Relaxed structures: YSi2

In YSi2, one Si atom in 20 was replaced by Mg, Ag or Au. All runs used one cell of 30 atoms, in which the atoms and the lattice relaxed.

YSi2 (I41/amd), relaxed in BEEF-vdW (VASP):
{"group": "I4_1/amd", "origin": 2, "cell": {"a": 3.922, "c": 14.881}, "sites": [["Si", "8e", 0, 0.25, 0.2937], ["Y", "4a", 0, 0.25, 0.875]]}

Mg substituting for Si in YSi2 (I41/amd), 1 in 20, relaxed in r2SCAN (our DFT code):
30
Lattice="8.0331 -3.9965 0 4.0172 7.9943 0 -2.008 5.9954 7.267" pbc="T T T"
Y 5.951 -1.955 0.049
Y 6.099 5.953 0.049
Y 9.962 1.942 0.062
Y 2.089 2.055 0.062
Si 4.011 -0.003 1.203
Si 8.021 0 1.184
Si 4.029 3.998 1.184
Si 8.04 4.001 1.203
Si 4.017 7.994 1.275
Si 0.011 2.027 2.449
Si 4.026 2.002 2.418
Si 8.025 1.995 2.418
Si 4.006 5.967 2.449
Si 8.034 5.996 2.447
Y 6.017 -0.029 3.545
Y 6.033 4.027 3.545
Y 2.009 3.997 3.625
Y 2.009 8.012 3.63
Y 6.025 7.976 3.63
Si 3.925 1.996 4.79
Si 0.092 5.999 4.79
Si 4.026 5.996 4.819
Si 8.034 5.996 4.84
Si 4.009 9.993 4.819
Mg 6.025 1.999 6.071
Si 6.023 5.903 6.056
Si 2.035 6.016 6.09
Si 5.999 9.973 6.09
Si 2.011 10.085 6.056
Y 4.017 7.994 7.257

Mg substituting for Si in YSi2 (I41/amd), 1 in 20, relaxed in PBEsol (our DFT code):
30
Lattice="7.9339 -3.9236 0 3.9692 7.8518 0 -1.9824 5.8877 7.3048" pbc="T T T"
Y 5.88 -1.926 0.059
Y 9.841 1.913 0.068
Y 2.062 2.015 0.068
Y 6.023 5.854 0.059
Si 3.963 0 1.194
Si 7.921 -0.001 1.172
Si 3.983 3.929 1.172
Si 7.94 3.928 1.194
Si 3.969 7.852 1.257
Si 3.978 1.97 2.446
Si 7.925 1.958 2.446
Si 0.01 1.987 2.474
Si 3.959 5.865 2.474
Si 7.936 5.89 2.472
Y 5.945 -0.019 3.567
Y 1.985 3.926 3.641
Y 5.959 3.948 3.567
Y 5.949 7.838 3.647
Y 1.99 7.866 3.647
Si 3.876 1.961 4.813
Si 0.093 5.891 4.813
Si 3.978 5.886 4.842
Si 3.96 9.818 4.842
Si 7.936 5.89 4.857
Mg 5.952 1.964 6.101
Si 5.952 5.795 6.093
Si 2.012 5.905 6.126
Si 5.926 9.799 6.126
Si 1.986 9.908 6.093
Y 3.969 7.852 7.284

Mg substituting for Si in YSi2 (I41/amd), 1 in 20, relaxed in BEEF-vdW (VASP):
30
Lattice="7.9941 -3.9636 0 3.999 7.9311 0 -1.9975 5.9473 7.3252" pbc="T T T"
Y 5.924 -1.944 0.058
Y 9.915 1.93 0.066
Y 2.078 2.037 0.066
Y 6.069 5.912 0.058
Si 3.992 0.001 1.205
Si 7.981 -0.001 1.182
Si 4.012 3.969 1.182
Si 8.001 3.967 1.205
Si 3.999 7.931 1.268
Si 4.008 1.99 2.448
Si 7.985 1.978 2.448
Si 0.011 2.007 2.474
Si 3.988 5.924 2.474
Si 7.996 5.949 2.474
Y 5.989 -0.023 3.575
Y 2 3.966 3.649
Y 6.004 3.99 3.575
Y 2.004 7.946 3.658
Y 5.994 7.916 3.658
Si 3.903 1.98 4.829
Si 0.096 5.951 4.829
Si 4.007 5.946 4.854
Si 7.996 5.949 4.874
Si 3.991 9.916 4.854
Mg 5.997 1.984 6.118
Si 5.995 5.855 6.107
Si 2.029 5.965 6.143
Si 5.969 9.897 6.143
Si 2.003 10.007 6.107
Y 3.999 7.931 7.309

Mg substituting for Si in YSi2 (I41/amd), 1 in 20, relaxed in HSE06 (our DFT code):
30
Lattice="7.9933 -3.9377 0 3.9995 7.8811 0 -1.9969 5.9094 7.3576" pbc="T T T"
Y 5.92 -1.933 0.06
Y 9.911 1.919 0.07
Y 2.082 2.025 0.07
Y 6.072 5.876 0.06
Si 3.994 0.004 1.201
Si 7.981 0.003 1.179
Si 4.012 3.94 1.179
Si 7.998 3.94 1.201
Si 3.999 7.881 1.261
Si 0.008 1.996 2.49
Si 4.008 1.978 2.472
Si 7.985 1.965 2.472
Si 3.991 5.885 2.49
Si 7.996 5.912 2.488
Y 5.986 -0.02 3.588
Y 6.006 3.963 3.588
Y 2 3.941 3.668
Y 2.005 7.894 3.674
Y 5.994 7.869 3.674
Si 3.896 1.967 4.866
Si 0.103 5.914 4.866
Si 4.012 5.908 4.874
Si 7.996 5.912 4.899
Si 3.987 9.854 4.874
Mg 5.996 1.972 6.143
Si 5.997 5.814 6.127
Si 2.001 9.948 6.127
Si 2.039 5.926 6.167
Si 5.96 9.836 6.167
Y 3.999 7.881 7.334

Ag substituting for Si in YSi2 (I41/amd), 1 in 20, relaxed in r2SCAN (our DFT code):
30
Lattice="8.0179 -4.0297 0 4.0101 8.0617 0 -2.0039 6.0457 7.1617" pbc="T T T"
Y 5.963 -1.969 0.02
Y 6.014 2.016 0.006
Y 6.065 6.001 0.02
Y 9.969 1.963 0.051
Y 2.059 2.069 0.051
Si 3.995 0.001 1.187
Si 8.007 -0.01 1.196
Si 4.021 4.042 1.196
Si 8.033 4.031 1.187
Si 4.01 8.062 1.222
Si 0.008 2.019 2.391
Si 4.005 2.02 2.394
Si 8.023 2.012 2.394
Si 4.002 6.042 2.391
Si 8.019 6.047 2.385
Y 6.006 -0.04 3.52
Y 6.022 4.072 3.52
Y 2.005 4.031 3.585
Y 6.017 8.046 3.575
Y 2.003 8.078 3.575
Si 3.962 2.013 4.739
Si 0.048 6.048 4.739
Si 4.018 6.046 4.746
Si 4.002 10.077 4.746
Si 8.019 6.047 4.773
Ag 6.014 2.016 5.971
Si 6.01 6.003 5.983
Si 2.024 6.067 5.988
Si 2.01 10.121 5.983
Si 5.996 10.056 5.988

Ag substituting for Si in YSi2 (I41/amd), 1 in 20, relaxed in PBEsol (our DFT code):
30
Lattice="7.9042 -3.9634 0 3.9531 7.9288 0 -1.9756 5.9461 7.1974" pbc="T T T"
Y 5.879 -1.946 0.033
Y 5.929 1.983 -0.001
Y 5.978 5.911 0.033
Y 9.828 1.935 0.056
Y 2.029 2.03 0.056
Si 3.938 0.006 1.187
Si 7.892 -0.007 1.19
Si 3.966 3.972 1.19
Si 7.919 3.96 1.187
Si 3.953 7.929 1.197
Si 0.005 1.983 2.405
Si 3.948 1.988 2.425
Si 7.909 1.977 2.425
Si 3.948 5.946 2.405
Si 7.905 5.947 2.408
Y 5.922 -0.029 3.536
Y 5.935 3.995 3.536
Y 1.977 3.964 3.597
Y 1.978 7.939 3.589
Y 5.928 7.919 3.589
Si 3.903 1.977 4.768
Si 3.967 5.942 4.757
Si 7.905 5.947 4.784
Si 0.05 5.952 4.768
Si 3.94 9.915 4.757
Ag 5.929 1.983 5.998
Si 5.928 5.899 6.021
Si 2.005 5.967 6.026
Si 5.901 9.891 6.026
Si 1.978 9.959 6.021

Ag substituting for Si in YSi2 (I41/amd), 1 in 20, relaxed in BEEF-vdW (VASP):
30
Lattice="7.9667 -3.996 0 3.9858 7.9968 0 -1.9904 5.9964 7.2457" pbc="T T T"
Y 5.92 -1.96 0.039
Y 6.032 5.961 0.039
Y 2.053 2.05 0.059
Y 9.899 1.951 0.059
Si 3.969 0.004 1.198
Si 7.955 -0.006 1.2
Si 3.997 4.007 1.2
Si 7.984 3.996 1.198
Si 3.986 7.997 1.233
Si 0.009 2.005 2.424
Si 3.982 2.006 2.432
Si 7.971 1.995 2.432
Si 3.977 5.992 2.424
Si 7.969 5.999 2.423
Y 5.968 -0.028 3.55
Y 1.993 3.998 3.617
Y 5.985 4.029 3.55
Y 1.996 8.009 3.616
Y 5.976 7.985 3.616
Si 3.911 1.993 4.787
Si 0.075 6.003 4.787
Si 4.003 5.99 4.79
Si 7.969 5.999 4.815
Si 3.969 10.003 4.79
Ag 5.976 2 6.036
Si 5.978 5.94 6.061
Si 2.029 6.016 6.069
Si 5.943 9.977 6.069
Si 1.994 10.053 6.061
Y 3.986 7.997 7.243

Ag substituting for Si in YSi2 (I41/amd), 1 in 20, relaxed in HSE06 (our DFT code):
30
Lattice="7.9521 -4.0087 0 3.9779 8.0211 0 -1.9871 6.0149 7.2126" pbc="T T T"
Y 5.913 -1.963 0.028
Y 5.965 2.006 0.007
Y 6.017 5.976 0.028
Y 9.884 1.956 0.059
Y 2.046 2.056 0.059
Si 3.961 0.004 1.195
Si 7.942 -0.007 1.207
Si 3.988 4.019 1.207
Si 7.969 4.009 1.195
Si 3.978 8.021 1.219
Si 0.007 2.008 2.404
Si 3.97 2.011 2.421
Si 7.96 2.002 2.421
Si 3.971 6.013 2.404
Si 7.954 6.017 2.4
Y 5.956 -0.031 3.539
Y 5.974 4.044 3.539
Y 1.989 4.011 3.607
Y 1.991 8.033 3.595
Y 5.965 8.009 3.595
Si 3.916 2 4.773
Si 0.062 6.021 4.773
Si 3.999 6.014 4.762
Si 7.954 6.017 4.793
Si 3.956 10.029 4.762
Ag 5.965 2.006 6.011
Si 2.027 6.038 6.039
Si 5.967 5.968 6.038
Si 5.929 10.005 6.039
Si 1.988 10.074 6.038

Au substituting for Si in YSi2 (I41/amd), 1 in 20, relaxed in r2SCAN (our DFT code):
30
Lattice="8.0039 -4.0414 0 4.0039 8.0866 0 -2 6.064 7.1443" pbc="T T T"
Y 5.961 -1.973 0.016
Y 6.004 2.023 0.016
Y 9.961 1.969 0.049
Y 2.047 2.076 0.049
Y 6.046 6.018 0.016
Si 3.983 0.003 1.187
Si 7.993 -0.014 1.198
Si 8.025 4.042 1.187
Si 4.015 4.059 1.198
Si 4.004 8.087 1.207
Si 0.006 2.018 2.375
Si 3.995 2.029 2.391
Si 8.013 2.016 2.391
Si 3.998 6.068 2.375
Si 8.006 6.066 2.371
Y 5.997 -0.044 3.519
Y 6.011 4.089 3.519
Y 2.002 4.043 3.579
Y 2 8.1 3.565
Y 6.008 8.073 3.565
Si 3.963 2.02 4.73
Si 0.04 6.067 4.73
Si 4.01 6.066 4.731
Si 3.998 10.107 4.731
Si 8.006 6.066 4.762
Au 6.004 2.023 5.952
Si 5.998 6.043 5.974
Si 2.022 6.085 5.974
Si 2.01 10.13 5.974
Si 5.986 10.088 5.974

Au substituting for Si in YSi2 (I41/amd), 1 in 20, relaxed in PBEsol (our DFT code):
30
Lattice="7.8887 -3.9784 0 3.9456 7.9593 0 -1.9715 5.9688 7.1831" pbc="T T T"
Y 5.874 -1.951 0.028
Y 5.917 1.99 0.009
Y 5.96 5.932 0.028
Y 9.816 1.942 0.054
Y 2.018 2.039 0.054
Si 3.925 0.007 1.19
Si 7.876 -0.009 1.196
Si 3.958 3.99 1.196
Si 7.909 3.973 1.19
Si 3.946 7.959 1.188
Si 0.005 1.985 2.39
Si 3.939 1.999 2.42
Si 7.896 1.982 2.42
Si 3.941 5.975 2.39
Si 7.89 5.97 2.395
Y 5.911 -0.034 3.534
Y 5.924 4.015 3.534
Y 1.973 3.98 3.592
Y 1.975 7.968 3.58
Y 5.917 7.95 3.58
Si 3.96 5.966 4.743
Si 3.932 9.953 4.743
Si 3.897 1.984 4.758
Si 0.049 5.975 4.758
Si 7.89 5.97 4.772
Au 5.917 1.99 5.982
Si 5.915 5.94 6.016
Si 2.004 5.99 6.018
Si 5.887 9.928 6.018
Si 1.976 9.979 6.016

Au substituting for Si in YSi2 (I41/amd), 1 in 20, relaxed in BEEF-vdW (VASP):
30
Lattice="7.9515 -4.0118 0 3.9782 8.0284 0 -1.9867 6.0201 7.2266" pbc="T T T"
Y 5.916 -1.965 0.036
Y 5.965 2.008 0.008
Y 6.014 5.982 0.036
Y 9.887 1.957 0.059
Y 2.042 2.059 0.059
Si 3.956 0.006 1.2
Si 7.94 -0.01 1.205
Si 3.99 4.026 1.205
Si 7.974 4.011 1.2
Si 3.978 8.028 1.217
Si 0.008 2.005 2.405
Si 3.973 2.016 2.427
Si 7.957 2 2.427
Si 3.97 6.023 2.405
Si 7.954 6.022 2.41
Y 5.957 -0.034 3.545
Y 5.972 4.051 3.545
Y 1.989 4.014 3.611
Y 1.992 8.04 3.604
Y 5.964 8.017 3.604
Si 3.909 2.001 4.776
Si 0.069 6.028 4.776
Si 3.994 6.015 4.771
Si 7.954 6.023 4.804
Si 3.962 10.042 4.771
Au 5.965 2.008 6.013
Si 2.026 6.041 6.056
Si 5.964 5.984 6.052
Si 5.93 10.016 6.056
Si 1.993 10.073 6.052

Au substituting for Si in YSi2 (I41/amd), 1 in 20, relaxed in HSE06 (our DFT code):
30
Lattice="7.9369 -4.0231 0 3.9708 8.0509 0 -1.983 6.037 7.1904" pbc="T T T"
Y 5.911 -1.968 0.022
Y 5.954 2.014 0.019
Y 5.997 5.996 0.022
Y 9.875 1.964 0.056
Y 2.033 2.064 0.056
Si 3.947 0.005 1.195
Si 7.927 -0.01 1.211
Si 3.981 4.038 1.211
Si 7.96 4.023 1.195
Si 3.971 8.051 1.202
Si 0.006 2.008 2.384
Si 3.959 2.02 2.415
Si 7.949 2.007 2.415
Si 3.964 6.043 2.384
Si 7.939 6.039 2.385
Y 5.947 -0.036 3.536
Y 5.961 4.064 3.536
Y 1.985 4.025 3.6
Y 5.954 8.039 3.582
Y 1.987 8.062 3.582
Si 3.991 6.037 4.743
Si 3.95 10.064 4.743
Si 3.918 2.007 4.76
Si 0.053 6.044 4.76
Si 7.939 6.039 4.78
Au 5.954 2.014 5.988
Si 5.953 6.013 6.028
Si 2.024 6.061 6.02
Si 5.918 10.041 6.02
Si 1.988 10.089 6.028
